Relaxed structures: TiNi5

The outermost plane of Ni on both faces of a (010) film of TiNi5 was replaced by Cu, Pd or Au. The film has 12 atoms in its cell. They relaxed, at the in-plane lattice that an earlier step gave it.

A (010) film of TiNi5, about 10 Å thick, relaxed in PBEsol (Quantum ESPRESSO):
12
Lattice="3.5475 0 0 0 3.5216 0 0 0 21.8602" pbc="T T F"
Ni 0 0 6.58
Ni 1.774 1.761 6.58
Ni 1.774 0 8.293
Ti 0 1.761 8.266
Ni 0 0 10.062
Ni 1.774 1.761 10.09
Ni 1.774 0 11.77
Ni 0 1.761 11.798
Ti 0 0 13.594
Ni 1.774 1.761 13.567
Ni 1.774 0 15.28
Ni 0 1.761 15.281

A (010) film of TiNi5, about 10 Å thick, relaxed in BEEF-vdW (VASP):
12
Lattice="3.5475 0 0 0 3.5216 0 0 0 21.8602" pbc="T T F"
Ni 0 0 6.388
Ni 1.774 1.761 6.388
Ni 1.774 0 8.185
Ti 0 1.761 8.157
Ni 0 0 10.019
Ni 1.774 1.761 10.05
Ni 1.774 0 11.811
Ni 0 1.761 11.842
Ti 0 0 13.704
Ni 1.774 1.761 13.675
Ni 1.774 0 15.472
Ni 0 1.761 15.472

A (010) film of TiNi5, about 10 Å thick, relaxed in r2SCAN (VASP):
12
Lattice="3.5475 0 0 0 3.5216 0 0 0 21.8602" pbc="T T F"
Ni 0 0 6.533
Ni 1.774 1.761 6.533
Ti 0 1.761 8.242
Ni 1.774 0 8.266
Ni 0 0 10.057
Ni 1.774 1.761 10.086
Ni 1.774 0 11.774
Ni 0 1.761 11.803
Ti 0 0 13.618
Ni 1.774 1.761 13.594
Ni 1.774 0 15.327
Ni 0 1.761 15.327

A (010) film of TiNi5, about 10 Å thick, with Cu for the outermost Ni, relaxed in PBEsol (Quantum ESPRESSO):
12
Lattice="3.5475 0 0 0 3.5216 0 0 0 21.6928" pbc="T T F"
Cu 0 0 6.35
Cu 1.774 1.761 6.355
Ni 1.774 0 8.233
Ti 0 1.761 8.246
Ni 0 0 9.948
Ni 1.774 1.761 9.994
Ni 1.774 0 11.699
Ni 0 1.761 11.745
Ti 0 0 13.447
Ni 1.774 1.761 13.46
Cu 1.774 0 15.338
Cu 0 1.761 15.343

A (010) film of TiNi5, about 10 Å thick, with Cu for the outermost Ni, relaxed in BEEF-vdW (VASP):
12
Lattice="3.5475 0 0 0 3.5216 0 0 0 21.6928" pbc="T T F"
Cu 0 0 6.125
Cu 1.774 1.761 6.133
Ni 1.774 0 8.147
Ti 0 1.761 8.114
Ni 0 0 9.909
Ni 1.774 1.761 9.958
Ni 1.774 0 11.735
Ni 0 1.761 11.784
Ni 1.774 1.761 13.546
Ti 0 0 13.579
Cu 1.774 0 15.56
Cu 0 1.761 15.568

A (010) film of TiNi5, about 10 Å thick, with Cu for the outermost Ni, relaxed in r2SCAN (VASP):
12
Lattice="3.5475 0 0 0 3.5216 0 0 0 21.6928" pbc="T T F"
Cu 0 0 6.298
Cu 1.774 1.761 6.304
Ni 1.774 0 8.215
Ti 0 1.761 8.216
Ni 0 0 9.944
Ni 1.774 1.761 9.991
Ni 1.774 0 11.702
Ni 0 1.761 11.749
Ti 0 0 13.477
Ni 1.774 1.761 13.478
Cu 1.774 0 15.389
Cu 0 1.761 15.395

A (010) film of TiNi5, about 10 Å thick, with Pd for the outermost Ni, relaxed in PBEsol (Quantum ESPRESSO):
12
Lattice="3.5475 0 0 0 3.5216 0 0 0 21.6928" pbc="T T F"
Pd 0 0 6.258
Pd 1.774 1.761 6.284
Ti 0 1.761 8.196
Ni 1.774 0 8.256
Ni 0 0 9.972
Ni 1.774 1.761 10.006
Ni 1.774 0 11.687
Ni 0 1.761 11.72
Ni 1.774 1.761 13.436
Ti 0 0 13.497
Pd 1.774 0 15.409
Pd 0 1.761 15.435

A (010) film of TiNi5, about 10 Å thick, with Pd for the outermost Ni, relaxed in BEEF-vdW (VASP):
12
Lattice="3.5475 0 0 0 3.5216 0 0 0 21.6928" pbc="T T F"
Pd 0 0 5.899
Pd 1.774 1.761 6.177
Ti 0 1.761 8.078
Ni 1.774 0 8.163
Ni 0 0 9.923
Ni 1.774 1.761 9.97
Ni 1.774 0 11.723
Ni 0 1.761 11.77
Ni 1.774 1.761 13.529
Ti 0 0 13.615
Pd 1.774 0 15.516
Pd 0 1.761 15.794

A (010) film of TiNi5, about 10 Å thick, with Pd for the outermost Ni, relaxed in r2SCAN (VASP):
12
Lattice="3.5475 0 0 0 3.5216 0 0 0 21.6928" pbc="T T F"
Pd 0 0 6.203
Pd 1.774 1.761 6.233
Ni 1.774 0 8.237
Ti 0 1.761 8.175
Ni 0 0 9.967
Ni 1.774 1.761 10.004
Ni 1.774 0 11.689
Ni 0 1.761 11.726
Ti 0 0 13.518
Ni 1.774 1.761 13.455
Pd 1.774 0 15.46
Pd 0 1.761 15.49

A (010) film of TiNi5, about 10 Å thick, with Au for the outermost Ni, relaxed in PBEsol (Quantum ESPRESSO) (doubtful):
12
Lattice="3.5475 0 0 0 3.5216 0 0 0 21.6928" pbc="T T F"
Au 0 0 5.27
Au 1.774 1.761 6.259
Ti 0 1.761 8.196
Ni 1.774 0 8.301
Ni 0 0 9.952
Ni 1.774 1.761 9.998
Ni 1.774 0 11.695
Ni 0 1.761 11.741
Ni 1.774 1.761 13.392
Ti 0 0 13.497
Au 1.774 0 15.434
Au 0 1.761 16.422

A (010) film of TiNi5, about 10 Å thick, with Au for the outermost Ni, relaxed in BEEF-vdW (VASP):
12
Lattice="3.5475 0 0 0 3.5216 0 0 0 21.6928" pbc="T T F"
Au 0 0 4.685
Au 1.774 1.761 6.076
Ti 0 1.761 8.11
Ni 1.774 0 8.178
Ni 0 0 9.909
Ni 1.774 1.761 9.962
Ni 1.774 0 11.731
Ni 0 1.761 11.784
Ni 1.774 1.761 13.514
Ti 0 0 13.583
Au 1.774 0 15.616
Au 0 1.761 17.007

A (010) film of TiNi5, about 10 Å thick, with Au for the outermost Ni, relaxed in r2SCAN (VASP):
12
Lattice="3.5475 0 0 0 3.5216 0 0 0 21.6928" pbc="T T F"
Au 0 0 5.048
Au 1.774 1.761 6.215
Ti 0 1.761 8.181
Ni 1.774 0 8.276
Ni 0 0 9.948
Ni 1.774 1.761 9.993
Ni 1.774 0 11.7
Ni 0 1.761 11.745
Ni 1.774 1.761 13.416
Ti 0 0 13.511
Au 1.774 0 15.478
Au 0 1.761 16.645
